Relaxed structures: Al3V3N8

Shear strain was applied to Al3V3N8 between [1-100] and [0001]. The strain is the decrease of the right angle between them, in hundredths of a radian. Only the atoms relaxed in the strained cells.

Al3V3N8 (P-6), relaxed in LDA (VASP):
{"group": "P-6", "cell": {"a": 7.973, "c": 3.094}, "sites": [["Al", "3j", 0.1698, 0.7576, 0], ["N", "1c", "1/3", "2/3", 0], ["N", "1f", "2/3", "1/3", 0.5], ["N", "3j", 0.3255, 0.0336, 0], ["N", "3k", 0.0165, 0.6933, 0.5], ["V", "3k", 0.4005, 0.1701, 0.5]]}

Al3V3N8 (P-6), +0.75% shear strain between [1-100] and [0001], relaxed in LDA (VASP):
14
Lattice="6.9047 0.0259 -3.9864 -6.9047 -0.0259 -3.9864 0.0116 3.094 0" pbc="T T T"
N -2.111 1.543 -6.619
Al -1.674 -0.004 -5.653
N 0.232 0.006 -5.51
V 1.181 1.551 -5.458
N 4.656 0.02 -5.017
V 4.145 1.567 -4.226
N -2.302 -0.009 -3.986
N 2.307 1.556 -3.986
Al -4.047 3.07 -3.697
N -4.668 1.526 -2.83
Al -1.172 0.002 -2.609
N -0.108 1.546 -2.511
V 1.596 1.548 -2.275
N 2.028 3.094 -1.432

Al3V3N8 (P-6), +1.5% shear strain between [1-100] and [0001], relaxed in LDA (VASP):
14
Lattice="6.9047 0.0518 -3.9864 -6.9047 -0.0518 -3.9864 0.0232 3.094 0" pbc="T T T"
N -2.105 1.54 -6.619
Al -1.673 -0.008 -5.653
N 0.232 0.012 -5.51
V 1.187 1.555 -5.458
N 4.657 0.04 -5.017
V 4.151 1.588 -4.227
N -2.302 -0.017 -3.987
N 2.313 1.564 -3.986
Al -4.036 3.046 -3.697
N -4.662 1.504 -2.829
Al -1.172 0.005 -2.61
N -0.103 1.545 -2.511
V 1.602 1.55 -2.275
N 2.039 3.094 -1.432

Al3V3N8 (P-6), +2.25% shear strain between [1-100] and [0001], relaxed in LDA (VASP):
14
Lattice="6.9047 0.0777 -3.9864 -6.9047 -0.0777 -3.9864 0.0348 3.094 0" pbc="T T T"
N -2.099 1.536 -6.619
Al -1.673 -0.013 -5.653
N 0.232 0.018 -5.51
V 1.193 1.559 -5.457
N 4.658 0.06 -5.017
V 4.157 1.608 -4.227
N -2.302 -0.026 -3.987
N 2.32 1.573 -3.985
Al -4.024 3.022 -3.697
N -4.656 1.483 -2.829
Al -1.173 0.007 -2.611
N -0.097 1.544 -2.513
V 1.607 1.551 -2.274
N 2.049 3.094 -1.431
